Relaxed structures: ZrTiPd2Cu2Al2

One point defect at a time was put into ZrTiPd2Cu2Al2: Cu-on-Ti antisite; Ti-on-Zr antisite; Cu-on-Pd antisite. The perfect cell has 32 atoms. Its lattice was held, and the atoms relaxed.

A neutral Cu-on-Ti antisite in ZrTiPd2Cu2Al2 (P-4m2), 32-atom cell, relaxed in r2SCAN:
32
Lattice="0 8.7381 0 -8.7381 0 0 4.369 -4.369 6.2988" pbc="T T T"
Al -6.554 6.553 0.014
Al -6.554 2.184 0.053
Al -2.185 6.553 0.118
Pd -4.199 2.184 1.596
Pd -0.17 2.184 1.596
Cu -6.554 -0.043 1.693
Cu -2.185 0.099 1.718
Cu -2.185 4.269 1.718
Cu -6.554 4.414 1.691
Pd -4.46 6.553 1.736
Pd 0.091 6.553 1.736
Cu -6.554 2.186 2.805
Al -4.353 0.012 3.14
Al -0.016 0.012 3.14
Al -4.353 4.356 3.14
Al -0.016 4.356 3.14
Ti -2.185 6.553 3.119
Ti 2.185 -2.184 3.23
Ti -2.185 2.184 3.303
Cu -4.713 2.184 4.469
Cu 0.344 2.184 4.469
Pd 2.185 0.054 4.613
Pd 2.185 4.315 4.613
Cu -4.298 -2.185 4.657
Cu -0.071 -2.185 4.657
Pd -2.185 -0.076 4.659
Pd -2.185 4.444 4.658
Al 2.185 -2.185 6.233
Zr -4.378 0.05 6.281
Zr 0.009 0.05 6.281
Zr -4.378 4.318 6.281
Zr 0.009 4.318 6.281

A neutral Cu-on-Ti antisite in ZrTiPd2Cu2Al2 (P-4m2), 32-atom cell, relaxed in PBEsol:
32
Lattice="0 8.6929 0 -8.6929 0 0 4.3464 -4.3464 6.2665" pbc="T T T"
Al -6.52 2.173 0.07
Al -2.173 6.52 0.127
Pd -4.174 2.171 1.584
Pd -0.172 2.171 1.584
Cu -6.52 -0.053 1.685
Cu -2.173 0.112 1.705
Cu -2.173 4.232 1.708
Cu -6.52 4.411 1.679
Pd -4.449 6.518 1.722
Pd 0.103 6.518 1.722
Cu -6.52 2.181 2.786
Al -4.328 0.011 3.125
Al -0.018 0.011 3.125
Al -4.331 4.333 3.124
Al -0.016 4.333 3.124
Ti -2.173 6.518 3.088
Ti 2.173 -2.171 3.23
Ti -2.173 2.172 3.296
Cu -4.685 2.173 4.449
Cu 0.338 2.173 4.449
Cu -4.256 -2.176 4.639
Cu -0.091 -2.176 4.639
Pd -2.173 -0.087 4.643
Pd 2.173 0.079 4.585
Pd 2.173 4.272 4.588
Pd -2.173 4.43 4.64
Al 2.173 -2.174 6.186
Zr 0.012 0.05 6.248
Zr 4.334 0.05 6.248
Zr -4.356 4.294 6.248
Zr 0.01 4.294 6.248
Al -2.173 2.173 6.264

A neutral Ti-on-Zr antisite in ZrTiPd2Cu2Al2 (P-4m2), 32-atom cell, relaxed in r2SCAN:
{"group": "I-4m2", "cell": {"a": 8.738, "c": 12.598}, "sites": [["Al", "2c", 0, 0.5, 0.25], ["Al", "2d", 0, 0.5, 0.75], ["Al", "4e", 0, 0, 0.2507], ["Al", "8g", 0.2484, 0.2484, 0.5], ["Cu", "8i", 0, 0.242, 0.3706], ["Cu", "8i", 0, 0.2499, 0.8652], ["Pd", "8i", 0, 0.2434, 0.6283], ["Pd", "8i", 0, 0.2503, 0.1329], ["Ti", "2b", 0, 0, 0.5], ["Ti", "8h", 0.2497, 0.2503, 0.25], ["Zr", "2a", 0, 0, 0], ["Zr", "4f", 0, 0.5, 0.5001]]}

A neutral Ti-on-Zr antisite in ZrTiPd2Cu2Al2 (P-4m2), 32-atom cell, relaxed in PBEsol:
{"group": "I-4m2", "cell": {"a": 8.693, "c": 12.533}, "sites": [["Al", "2c", 0, 0.5, 0.25], ["Al", "2d", 0, 0.5, 0.75], ["Al", "4e", 0, 0, 0.2493], ["Al", "8g", 0.2485, 0.2485, 0], ["Cu", "8i", 0, 0.2422, 0.8706], ["Cu", "8i", 0, 0.2498, 0.3655], ["Pd", "8i", 0, 0.2438, 0.1282], ["Pd", "8i", 0, 0.2502, 0.6324], ["Ti", "2a", 0, 0, 0], ["Ti", "8h", 0.2497, 0.2503, 0.75], ["Zr", "2b", 0, 0, 0.5], ["Zr", "4f", 0, 0.5, 0.0001]]}

A neutral Cu-on-Pd antisite in ZrTiPd2Cu2Al2 (P-4m2), 32-atom cell, relaxed in r2SCAN:
32
Lattice="0 8.7381 0 -8.7381 0 0 4.369 -4.369 6.2988" pbc="T T T"
Zr 0 0.042 0.029
Al -6.564 2.185 0.014
Al -2.174 2.185 0.014
Zr 0 4.327 0.029
Cu -6.542 -0.019 1.691
Cu -2.196 -0.019 1.691
Pd -4.369 2.185 1.673
Cu 0 2.185 1.672
Cu -6.542 4.388 1.691
Cu -2.196 4.388 1.691
Pd -4.369 6.554 1.67
Pd 0 6.554 1.668
Al 0 0.023 3.134
Ti -2.151 2.185 3.115
Ti 2.151 2.185 3.115
Al 0 4.346 3.134
Ti -2.185 -2.185 3.156
Ti 2.185 -2.185 3.156
Al -4.369 0.005 3.156
Al -4.369 4.364 3.156
Cu -4.369 -2.185 4.6
Cu 0 -2.185 4.597
Pd -2.186 0.009 4.629
Pd 2.186 0.009 4.629
Cu -4.369 2.185 4.622
Cu 0 2.185 4.609
Pd -2.186 4.36 4.629
Pd 2.186 4.36 4.629
Zr 0 -4.366 6.295
Zr 0 -0.003 6.295
Al -2.193 2.185 6.296
Al 2.193 2.185 6.296

A neutral Cu-on-Pd antisite in ZrTiPd2Cu2Al2 (P-4m2), 32-atom cell, relaxed in PBEsol:
32
Lattice="0 8.6929 0 -8.6929 0 0 4.3464 -4.3464 6.2665" pbc="T T T"
Zr 0 0.043 0.03
Al -6.529 2.173 0.012
Al -2.164 2.173 0.012
Zr 0 4.303 0.03
Cu -6.505 -0.024 1.68
Cu -2.188 -0.024 1.68
Pd -4.346 2.173 1.661
Cu 0 2.173 1.658
Cu -6.505 4.37 1.68
Cu -2.188 4.37 1.68
Pd -4.346 6.52 1.656
Pd 0 6.52 1.654
Ti -2.173 -2.173 3.141
Ti 2.173 -2.173 3.141
Al -4.346 0.005 3.141
Al 0 0.022 3.118
Ti -2.138 2.173 3.097
Ti 2.138 2.173 3.097
Al -4.346 4.342 3.141
Al 0 4.324 3.118
Cu -4.346 -2.173 4.576
Cu 0 -2.173 4.575
Pd -2.175 0.011 4.61
Pd 2.175 0.011 4.61
Cu -4.346 2.173 4.599
Cu 0 2.173 4.595
Pd -2.175 4.336 4.61
Pd 2.175 4.336 4.61
Zr 0 -4.342 6.262
Zr 0 -0.005 6.262
Al -2.182 2.173 6.264
Al 2.182 2.173 6.264
